Crystal record: PdRhIn2 (P4/mmm)

This crystal was modelled from PdNiIn2 (P4/mmm) by replacing Ni by Rh.

Our DFT code relaxed the cell in r2SCAN, with our DFT code's soft PAW datasets, plane waves to 500 eV, Gaussian smearing of 0.1 eV. A copy was also relaxed with PBEsol (our DFT code).

Computing times, on virtual CPUs of a shared AMD EPYC server
Method | k-points | One run
r2SCAN (our DFT code) | 13×13×6 | 41 s on 1 CPU
PBEsol (our DFT code) | 13×13×6 | 19 s on 1 CPU
MS2 (GPAW) | 13×13×6 | not given
MGGAC (VASP) | 13×13×6 | not given
HSE06 (our DFT code) | 11×11×5 | 42 s on 4 CPUs
HISS (our DFT code) | 11×11×5 | 43 s on 4 CPUs
One run is the wall time to compute the 4-atom cell from scratch, at fixed geometry with those k-points, plus any analysis of its bands, orbitals and charges, which differs between methods.

The plasma energy is the unscreened one, from the bands' slopes on the Fermi surface, which was sampled on a fine grid of its own, and not on the k-mesh. It is not the plasmon's energy, which is shifted by transitions between bands. Among metals that have been measured, Drude fits to optical data mostly come within 10% of such values for simple and noble metals. They are up to about 40% lower for transition metals and their compounds, and lower still for strongly correlated ones. The mean over directions is a root mean square. The resistivity is only the part that phonons cause in a perfect, ordered crystal, by the Boltzmann equation with harmonic phonons and no thermal expansion. In tests, half of 74 compounds measured 1.1 to 2 times r2SCAN's value, or 1.2 to 2.1 times PBEsol's, in part from their defects. A quarter measured more, carbides often several times as much, and a few about a third less than was computed. The mean over directions is the inverse of the mean conductivity, and is near a polycrystal's value.

data_PdRhIn2
_symmetry_space_group_name_H-M 'P4/mmm'
_symmetry_Int_Tables_number 123
_cell_length_a 3.16
_cell_length_b 3.16
_cell_length_c 6.793
_cell_angle_alpha 90
_cell_angle_beta 90
_cell_angle_gamma 90
loop_
_atom_site_label
_atom_site_fract_x
_atom_site_fract_y
_atom_site_fract_z
Rh1 0 0 0
Pd1 0 0 0.5
In1 0.5 0.5 0.2445

Property | Method and value
Formation energy (eV/atom) | r2SCAN gives −0.528, PBEsol gives −0.466
Volume per atom (Å³) | r2SCAN gives 16.95, PBEsol gives 16.67
Resistivity from phonons at 300 K (mean over directions), in μΩ cm | r2SCAN gives 14.7, PBEsol gives 15.0
Drude plasma energy (mean over directions), in eV | r2SCAN gives 5.96, PBEsol gives 5.82

It has no band gap in r2SCAN. It has none in HSE06 or HISS either.

At 0 K, r2SCAN finds no imaginary vibration in a supercell of 128 atoms.